Relaxed structures: AlB3N2P2

In AlB3N2P2, every Al atom was replaced by Ga or In. Each began in the structure of AlB3N2P2, and the atoms and the lattice relaxed within its symmetry.

InB3N2P2 (P3m1), unstable to distortion according to a learned potential, relaxed in PBEsol (VASP):
{"group": "P3m1", "cell": {"a": 3.122, "c": 10.529}, "sites": [["B", "1a", 0, 0, 0.4981], ["B", "1c", "2/3", "1/3", 0.241], ["B", "1c", "2/3", "1/3", 0.7489], ["In", "1a", 0, 0, 0.9991], ["N", "1a", 0, 0, 0.7932], ["N", "1c", "2/3", "1/3", 0.0958], ["P", "1a", 0, 0, 0.3121], ["P", "1c", "2/3", "1/3", 0.5618]]}
